Relaxed structures: Li4Cl3Br

In Li4Cl3Br, a fraction x of the Br atoms was replaced by I. Every composition used one cell of 24 atoms with 3 of these sites, and the atoms and the lattice relaxed.

Li4Cl3I (R-3m), relaxed in PBE (GPAW):
{"group": "R-3m", "cell": {"a": 3.827, "c": 37.078}, "sites": [["Cl", "3b", 0, 0, 0.5], ["Cl", "6c", 0, 0, 0.2447], ["I", "3a", 0, 0, 0], ["Li", "6c", 0, 0, 0.1277], ["Li", "6c", 0, 0, 0.3833]]}
